Relaxed structures: In3AlAs4

In In3AlAs4, a fraction x of the As atoms was replaced by Sb. Every composition used one cell of 8 atoms with 4 of these sites, and the atoms and the lattice relaxed.

In3AlAs4 (Pmm2), relaxed in HSE06 (our DFT code):
{"group": "Pmm2", "cell": {"a": 4.239, "b": 8.487, "c": 5.992}, "sites": [["Al", "1a", 0, 0, 0.9981], ["As", "1c", 0.5, 0, 0.2211], ["As", "1d", 0.5, 0.5, 0.2592], ["As", "2g", 0, 0.2376, 0.7605], ["In", "1b", 0, 0.5, 0.0009], ["In", "2h", 0.5, 0.2412, 0.4998]]}

In3AlAs4 (Pmm2), relaxed in r2SCANh (our DFT code):
{"group": "Pmm2", "cell": {"a": 4.225, "b": 8.458, "c": 5.983}, "sites": [["Al", "1a", 0, 0, 0.9984], ["As", "1c", 0.5, 0, 0.2211], ["As", "1d", 0.5, 0.5, 0.2591], ["As", "2g", 0, 0.2374, 0.7606], ["In", "1b", 0, 0.5, 0.0006], ["In", "2h", 0.5, 0.2413, 0.4998]]}

In3AlSbAs3 (Pm), relaxed in HSE06 (our DFT code):
{"group": "Pm", "cell": {"a": 6.1, "b": 4.312, "c": 8.662, "beta": 90.19}, "sites": [["Al", "1a", 0.0072, 0, 0.9869], ["As", "1a", 0.7607, 0, 0.762], ["As", "1b", 0.2235, 0.5, 0.9913], ["As", "1b", 0.2585, 0.5, 0.5075], ["In", "1a", 0.0084, 0, 0.5122], ["In", "1b", 0.4735, 0.5, 0.243], ["In", "1b", 0.5081, 0.5, 0.7584], ["Sb", "1a", 0.76, 0, 0.2387]]}

In3AlSbAs3 (Pm), relaxed in r2SCAN+SOC (our DFT code):
{"group": "Pm", "cell": {"a": 6.099, "b": 4.312, "c": 8.665, "beta": 90.18}, "sites": [["Al", "1a", 0.0076, 0, 0.9866], ["As", "1a", 0.761, 0, 0.7623], ["As", "1b", 0.223, 0.5, 0.9911], ["As", "1b", 0.2587, 0.5, 0.5077], ["In", "1a", 0.0083, 0, 0.5124], ["In", "1b", 0.473, 0.5, 0.2429], ["In", "1b", 0.5083, 0.5, 0.7584], ["Sb", "1a", 0.7603, 0, 0.2386]]}

In3AlSb2As2 (Pmm2), relaxed in HSE06 (our DFT code):
{"group": "Pmm2", "cell": {"a": 4.41, "b": 8.783, "c": 6.223}, "sites": [["Al", "1a", 0, 0, 0.9801], ["As", "2g", 0, 0.2379, 0.7591], ["In", "1b", 0, 0.5, 0.986], ["In", "2h", 0.5, 0.2404, 0.517], ["Sb", "1c", 0.5, 0, 0.222], ["Sb", "1d", 0.5, 0.5, 0.2596]]}

In3AlSb2As2 (Pmm2), relaxed in PBEsol (our DFT code):
{"group": "Pmm2", "cell": {"a": 4.402, "b": 8.75, "c": 6.2}, "sites": [["Al", "1a", 0, 0, 0.9799], ["As", "2g", 0, 0.2382, 0.7589], ["In", "1b", 0, 0.5, 0.9856], ["In", "2h", 0.5, 0.2403, 0.5178], ["Sb", "1c", 0.5, 0, 0.2216], ["Sb", "1d", 0.5, 0.5, 0.2595]]}

In3AlSb2As2 (Pmm2), relaxed in r2SCAN (our DFT code):
{"group": "Pmm2", "cell": {"a": 4.413, "b": 8.79, "c": 6.225}, "sites": [["Al", "1a", 0, 0, 0.9798], ["As", "2g", 0, 0.2376, 0.7594], ["In", "1b", 0, 0.5, 0.9856], ["In", "2h", 0.5, 0.2402, 0.5173], ["Sb", "1c", 0.5, 0, 0.2215], ["Sb", "1d", 0.5, 0.5, 0.2598]]}

In3AlSb2As2 (Pmm2), relaxed in r2SCAN+SOC (our DFT code):
{"group": "Pmm2", "cell": {"a": 4.412, "b": 8.788, "c": 6.224}, "sites": [["Al", "1a", 0, 0, 0.9797], ["As", "2g", 0, 0.2376, 0.7594], ["In", "1b", 0, 0.5, 0.9855], ["In", "2h", 0.5, 0.2402, 0.5173], ["Sb", "1c", 0.5, 0, 0.2215], ["Sb", "1d", 0.5, 0.5, 0.2598]]}

In3AlSb2As2 (Pmm2), relaxed in r2SCANh (our DFT code):
{"group": "Pmm2", "cell": {"a": 4.399, "b": 8.754, "c": 6.218}, "sites": [["Al", "1a", 0, 0, 0.9802], ["As", "2g", 0, 0.2378, 0.7591], ["In", "1b", 0, 0.5, 0.9855], ["In", "2h", 0.5, 0.2405, 0.5172], ["Sb", "1c", 0.5, 0, 0.2223], ["Sb", "1d", 0.5, 0.5, 0.2594]]}

In3AlSb2As2 (Pmm2), relaxed in LDA (SIESTA):
{"group": "Pmm2", "cell": {"a": 4.38, "b": 8.714, "c": 6.17}, "sites": [["Al", "1a", 0, 0, 0.9814], ["As", "2g", 0, 0.2383, 0.7588], ["In", "1b", 0, 0.5, 0.9853], ["In", "2h", 0.5, 0.2408, 0.517], ["Sb", "1c", 0.5, 0, 0.223], ["Sb", "1d", 0.5, 0.5, 0.2588]]}

In3AlSb3As (Pmm2), relaxed in HSE06 (our DFT code):
{"group": "Pmm2", "cell": {"a": 4.464, "b": 8.998, "c": 6.308}, "sites": [["Al", "1a", 0, 0, 0.0221], ["As", "1c", 0.5, 0, 0.225], ["In", "1b", 0, 0.5, 0.992], ["In", "2h", 0.5, 0.2306, 0.4906], ["Sb", "1d", 0.5, 0.5, 0.2592], ["Sb", "2g", 0, 0.2325, 0.7602]]}

In3AlSb3As (Pmm2), relaxed in r2SCAN+SOC (our DFT code):
{"group": "Pmm2", "cell": {"a": 4.467, "b": 9.008, "c": 6.311}, "sites": [["Al", "1a", 0, 0, 0.0229], ["As", "1c", 0.5, 0, 0.2244], ["In", "1b", 0, 0.5, 0.9915], ["In", "2h", 0.5, 0.2304, 0.4904], ["Sb", "1d", 0.5, 0.5, 0.2594], ["Sb", "2g", 0, 0.2322, 0.7605]]}

In3AlSb4 (Pmm2), relaxed in r2SCAN+SOC (our DFT code):
{"group": "Pmm2", "cell": {"a": 4.564, "b": 9.136, "c": 6.449}, "sites": [["Al", "1a", 0, 0, 0.9988], ["In", "1b", 0, 0.5, 0.0005], ["In", "2h", 0.5, 0.2426, 0.4999], ["Sb", "1c", 0.5, 0, 0.2261], ["Sb", "1d", 0.5, 0.5, 0.2578], ["Sb", "2g", 0, 0.2396, 0.7585]]}

In3AlSb4 (Pmm2), relaxed in r2SCANh (our DFT code):
{"group": "Pmm2", "cell": {"a": 4.549, "b": 9.101, "c": 6.44}, "sites": [["Al", "1a", 0, 0, 0.999], ["In", "1b", 0, 0.5, 0.0004], ["In", "2h", 0.5, 0.2428, 0.4999], ["Sb", "1c", 0.5, 0, 0.2267], ["Sb", "1d", 0.5, 0.5, 0.2575], ["Sb", "2g", 0, 0.2397, 0.7583]]}

In3AlSb4 (Pmm2), relaxed in LDA (SIESTA):
{"group": "Pmm2", "cell": {"a": 4.518, "b": 9.042, "c": 6.374}, "sites": [["Al", "1a", 0, 0, 0.9996], ["In", "1b", 0, 0.5, 0.9999], ["In", "2h", 0.5, 0.243, 0.4999], ["Sb", "1c", 0.5, 0, 0.2273], ["Sb", "1d", 0.5, 0.5, 0.2572], ["Sb", "2g", 0, 0.2401, 0.7581]]}
